Relaxed structures: Cs3RbSn4Bi4

A uniaxial stress strained Cs3RbSn4Bi4 along [001]. Positive strain is tensile. Indices refer to the conventional cell of the ordered crystal (Cm). On the hexagonal axes of the simpler crystal in which Rb and Cs aren't told apart, [001] is of the type <10-10>. The atoms and the rest of the lattice relaxed, so that the only stress is the imposed one.

Cs3RbSn4Bi4 (Cm), -1.5% uniaxial strain along [001], relaxed in r2SCAN (VASP):
{"group": "Cm", "cell": {"a": 29.477, "b": 4.642, "c": 7.842, "beta": 105.39}, "sites": [["Bi", "2a", 0.1497, 0.5, 0.977], ["Bi", "2a", 0.1505, 0, 0.4814], ["Bi", "2a", 0.4025, 0.5, 0.5665], ["Bi", "2a", 0.4041, 0, 0.0821], ["Cs", "2a", 0.2494, 0.5, 0.4182], ["Cs", "2a", 0.2509, 0, 0.9175], ["Cs", "2a", 0.4989, 0, 0.8317], ["Rb", "2a", 0.0016, 0, 0.3328], ["Sn", "2a", 0.0991, 0.5, 0.5901], ["Sn", "2a", 0.0999, 0, 0.096], ["Sn", "2a", 0.3509, 0, 0.3577], ["Sn", "2a", 0.3547, 0.5, 0.8612]]}

Cs3RbSn4Bi4 (Cm), -1.5% uniaxial strain along [001], relaxed in PBEsol (VASP):
{"group": "Cm", "cell": {"a": 28.889, "b": 4.602, "c": 7.762, "beta": 105.55}, "sites": [["Bi", "2a", 0.1506, 0.5, 0.9778], ["Bi", "2a", 0.1513, 0, 0.4823], ["Bi", "2a", 0.403, 0.5, 0.5664], ["Bi", "2a", 0.4044, 0, 0.0831], ["Cs", "2a", 0.2492, 0.5, 0.4183], ["Cs", "2a", 0.251, 0, 0.9175], ["Cs", "2a", 0.4987, 0, 0.8316], ["Rb", "2a", 0.0017, 0, 0.3324], ["Sn", "2a", 0.0987, 0.5, 0.5897], ["Sn", "2a", 0.0997, 0, 0.0948], ["Sn", "2a", 0.3499, 0, 0.3577], ["Sn", "2a", 0.354, 0.5, 0.8607]]}

Cs3RbSn4Bi4 (Cm), -3% uniaxial strain along [001], relaxed in r2SCAN (VASP):
{"group": "Cm", "cell": {"a": 29.517, "b": 4.672, "c": 7.723, "beta": 105.1}, "sites": [["Bi", "2a", 0.1497, 0.5, 0.9729], ["Bi", "2a", 0.1504, 0, 0.4776], ["Bi", "2a", 0.4024, 0.5, 0.5698], ["Bi", "2a", 0.4042, 0, 0.0865], ["Cs", "2a", 0.2494, 0.5, 0.4196], ["Cs", "2a", 0.2511, 0, 0.9186], ["Cs", "2a", 0.4989, 0, 0.8306], ["Rb", "2a", 0.0017, 0, 0.3316], ["Sn", "2a", 0.0989, 0.5, 0.584], ["Sn", "2a", 0.0999, 0, 0.0898], ["Sn", "2a", 0.3507, 0, 0.3638], ["Sn", "2a", 0.3547, 0.5, 0.8674]]}

Cs3RbSn4Bi4 (Cm), -3% uniaxial strain along [001], relaxed in PBEsol (VASP):
{"group": "Cm", "cell": {"a": 28.929, "b": 4.634, "c": 7.644, "beta": 105.25}, "sites": [["Bi", "2a", 0.1507, 0.5, 0.9731], ["Bi", "2a", 0.1513, 0, 0.4787], ["Bi", "2a", 0.403, 0.5, 0.5697], ["Bi", "2a", 0.4044, 0, 0.0878], ["Cs", "2a", 0.249, 0.5, 0.4195], ["Cs", "2a", 0.2513, 0, 0.919], ["Cs", "2a", 0.4987, 0, 0.8306], ["Rb", "2a", 0.0018, 0, 0.3308], ["Sn", "2a", 0.0986, 0.5, 0.5829], ["Sn", "2a", 0.0997, 0, 0.0885], ["Sn", "2a", 0.3497, 0, 0.3647], ["Sn", "2a", 0.3541, 0.5, 0.8668]]}

Cs3RbSn4Bi4 (Cm), -4.5% uniaxial strain along [001], relaxed in r2SCAN (VASP):
{"group": "Cm", "cell": {"a": 29.541, "b": 4.707, "c": 7.603, "beta": 104.82}, "sites": [["Bi", "2a", 0.1498, 0.5, 0.9681], ["Bi", "2a", 0.1504, 0, 0.4731], ["Bi", "2a", 0.4023, 0.5, 0.5738], ["Bi", "2a", 0.4043, 0, 0.0917], ["Cs", "2a", 0.2494, 0.5, 0.4213], ["Cs", "2a", 0.2513, 0, 0.9199], ["Cs", "2a", 0.4988, 0, 0.8291], ["Rb", "2a", 0.0019, 0, 0.3304], ["Sn", "2a", 0.0988, 0.5, 0.5769], ["Sn", "2a", 0.0999, 0, 0.0825], ["Sn", "2a", 0.3505, 0, 0.3706], ["Sn", "2a", 0.3548, 0.5, 0.8749]]}

Cs3RbSn4Bi4 (Cm), -4.5% uniaxial strain along [001], relaxed in PBEsol (VASP):
{"group": "Cm", "cell": {"a": 28.95, "b": 4.67, "c": 7.525, "beta": 104.98}, "sites": [["Bi", "2a", 0.1508, 0.5, 0.9687], ["Bi", "2a", 0.1512, 0, 0.4742], ["Bi", "2a", 0.4028, 0.5, 0.5731], ["Bi", "2a", 0.4046, 0, 0.0933], ["Cs", "2a", 0.249, 0.5, 0.4214], ["Cs", "2a", 0.2515, 0, 0.92], ["Cs", "2a", 0.4985, 0, 0.829], ["Rb", "2a", 0.0021, 0, 0.3296], ["Sn", "2a", 0.0984, 0.5, 0.5759], ["Sn", "2a", 0.0997, 0, 0.0808], ["Sn", "2a", 0.3494, 0, 0.3715], ["Sn", "2a", 0.3543, 0.5, 0.8746]]}

Cs3RbSn4Bi4 (Cm), -4.5% uniaxial strain along [001], other dimensions held, relaxed in r2SCAN (VASP):
{"group": "Cm", "cell": {"a": 29.319, "b": 4.617, "c": 7.603, "beta": 105.0}, "sites": [["Bi", "2a", 0.1501, 0.5, 0.9718], ["Bi", "2a", 0.1506, 0, 0.4774], ["Bi", "2a", 0.4029, 0.5, 0.5704], ["Bi", "2a", 0.4045, 0, 0.0887], ["Cs", "2a", 0.2493, 0.5, 0.4204], ["Cs", "2a", 0.2515, 0, 0.919], ["Cs", "2a", 0.499, 0, 0.8309], ["Rb", "2a", 0.0018, 0, 0.3307], ["Sn", "2a", 0.0983, 0.5, 0.5816], ["Sn", "2a", 0.0996, 0, 0.0876], ["Sn", "2a", 0.3501, 0, 0.3655], ["Sn", "2a", 0.3545, 0.5, 0.8682]]}

Cs3RbSn4Bi4 (Cm), -4.5% uniaxial strain along [001], other dimensions held, relaxed in PBEsol (VASP):
{"group": "Cm", "cell": {"a": 28.737, "b": 4.574, "c": 7.525, "beta": 105.16}, "sites": [["Bi", "2a", 0.1512, 0.5, 0.9725], ["Bi", "2a", 0.1515, 0, 0.4782], ["Bi", "2a", 0.4034, 0.5, 0.5697], ["Bi", "2a", 0.4049, 0, 0.0906], ["Cs", "2a", 0.249, 0.5, 0.4207], ["Cs", "2a", 0.2516, 0, 0.9187], ["Cs", "2a", 0.4986, 0, 0.8307], ["Rb", "2a", 0.0021, 0, 0.3303], ["Sn", "2a", 0.0979, 0.5, 0.5809], ["Sn", "2a", 0.0993, 0, 0.086], ["Sn", "2a", 0.3489, 0, 0.3658], ["Sn", "2a", 0.354, 0.5, 0.8679]]}
